Relaxed structures: Cr3Si

The amount of Nb in Cr3Si was varied, by putting it in place of one Cr atom in cells of 32, 16 and 8 atoms. In each cell the atoms and the lattice relaxed.

Nb substituting for Cr in Cr3Si (Pm-3n), 4.17% Nb, relaxed in PBEsol:
{"group": "I-4m2", "cell": {"a": 8.986, "c": 8.997}, "sites": [["Cr", "2b", 0, 0, 0.5], ["Cr", "2c", 0, 0.5, 0.25], ["Cr", "2d", 0, 0.5, 0.75], ["Cr", "4e", 0, 0, 0.2573], ["Cr", "4f", 0, 0.5, 0.0015], ["Cr", "16j", 0.1256, 0.2492, 0.6238], ["Cr", "16j", 0.126, 0.252, 0.1257], ["Nb", "2a", 0, 0, 0], ["Si", "8i", 0, 0.251, 0.3749], ["Si", "8i", 0, 0.2565, 0.8716]]}

Nb substituting for Cr in Cr3Si (Pm-3n), 8.33% Nb, relaxed in PBEsol:
{"group": "I-42m", "cell": {"a": 6.393, "c": 9.059}, "sites": [["Cr", "2b", 0, 0, 0.5], ["Cr", "4e", 0, 0, 0.2557], ["Cr", "16j", 0.1219, 0.3749, 0.3756], ["Nb", "2a", 0, 0, 0], ["Si", "8i", 0.2449, 0.2449, 0.6286]]}

Nb substituting for Cr in Cr3Si (Pm-3n), 16.7% Nb, relaxed in PBEsol:
{"group": "P-4m2", "cell": {"a": 4.568, "c": 4.609}, "sites": [["Cr", "1c", 0.5, 0.5, 0.5], ["Cr", "4j", 0, 0.2434, 0.7523], ["Nb", "1b", 0.5, 0.5, 0], ["Si", "2g", 0, 0.5, 0.2672]]}
